Relaxed structures: Cs2NaAlCl6

In Cs2NaAlCl6, one Na atom in 4 was replaced by Li, Cu or Ag. All runs used one cell of 40 atoms, in which the atoms and the lattice relaxed.

Cs2NaAlCl6 (Fm-3m), relaxed in PBE+D3 (CP2K):
{"group": "Fm-3m", "cell": {"a": 10.484}, "sites": [["Al", "4a", 0, 0, 0], ["Cl", "24e", 0, 0, 0.2259], ["Cs", "8c", 0.25, 0.25, 0.25], ["Na", "4b", 0, 0, 0.5]]}

Li substituting for Na in Cs2NaAlCl6 (Fm-3m), 1 in 4, relaxed in PBEsol (GPAW):
{"group": "R3m", "cell": {"a": 14.349, "c": 17.574}, "sites": [["Al", "3a", 0, 0, 0.0006], ["Al", "9b", 0, 0.5, 0.0007], ["Cl", "9b", 0.0767, 0.1533, 0.924], ["Cl", "9b", 0.0886, 0.1771, 0.4121], ["Cl", "9b", 0.1533, 0.0767, 0.0773], ["Cl", "9b", 0.1771, 0.0886, 0.5892], ["Cl", "18c", 0.014, 0.257, 0.2576], ["Cl", "18c", 0.0903, 0.4097, 0.4103], ["Cs", "3a", 0, 0, 0.2518], ["Cs", "3a", 0, 0, 0.7495], ["Cs", "9b", 0.0015, 0.5007, 0.2503], ["Cs", "9b", 0.1674, 0.3348, 0.0843], ["Li", "3a", 0, 0, 0.5008], ["Na", "9b", 0.1667, 0.3333, 0.834]]}

Cu substituting for Na in Cs2NaAlCl6 (Fm-3m), 1 in 4, relaxed in PBEsol (GPAW):
{"group": "Amm2", "cell": {"a": 10.242, "b": 14.443, "c": 14.438}, "sites": [["Al", "2a", 0, 0, 0.0005], ["Al", "2a", 0, 0, 0.5004], ["Al", "4e", 0.5, 0.2455, 0.2513], ["Cl", "4c", 0.2251, 0, 0.5014], ["Cl", "4c", 0.2285, 0, 0.9989], ["Cl", "4d", 0, 0.1142, 0.1135], ["Cl", "4d", 0, 0.1148, 0.8848], ["Cl", "4d", 0, 0.115, 0.3838], ["Cl", "4d", 0, 0.1165, 0.615], ["Cl", "4e", 0.5, 0.1286, 0.8509], ["Cl", "4e", 0.5, 0.1354, 0.1328], ["Cl", "4e", 0.5, 0.1387, 0.3638], ["Cl", "4e", 0.5, 0.1455, 0.6151], ["Cl", "8f", 0.2727, 0.2476, 0.7439], ["Cs", "4c", 0.2349, 0, 0.7512], ["Cs", "4c", 0.2539, 0, 0.2542], ["Cs", "8f", 0.2465, 0.2488, 0.4943], ["Cu", "2b", 0.5, 0, 0.6085], ["Na", "2b", 0.5, 0, 0.9963], ["Na", "4d", 0, 0.2481, 0.2484]]}

Ag substituting for Na in Cs2NaAlCl6 (Fm-3m), 1 in 4, relaxed in PBEsol (GPAW):
{"group": "Pm-3m", "cell": {"a": 10.171}, "sites": [["Ag", "1b", 0.5, 0.5, 0.5], ["Al", "1a", 0, 0, 0], ["Al", "3c", 0, 0.5, 0.5], ["Cl", "6e", 0, 0, 0.2296], ["Cl", "6f", 0.2325, 0.5, 0.5], ["Cl", "12h", 0, 0.271, 0.5], ["Cs", "8g", 0.2511, 0.2511, 0.2511], ["Na", "3d", 0, 0, 0.5]]}

Ag substituting for Na in Cs2NaAlCl6 (Fm-3m), 1 in 4, relaxed in PBE+D3 (CP2K):
{"group": "Pm-3m", "cell": {"a": 10.461}, "sites": [["Ag", "1b", 0.5, 0.5, 0.5], ["Al", "1a", 0, 0, 0], ["Al", "3c", 0, 0.5, 0.5], ["Cl", "6e", 0, 0, 0.2263], ["Cl", "6f", 0.2288, 0.5, 0.5], ["Cl", "12h", 0, 0.2743, 0.5], ["Cs", "8g", 0.2508, 0.2508, 0.2508], ["Na", "3d", 0, 0, 0.5]]}
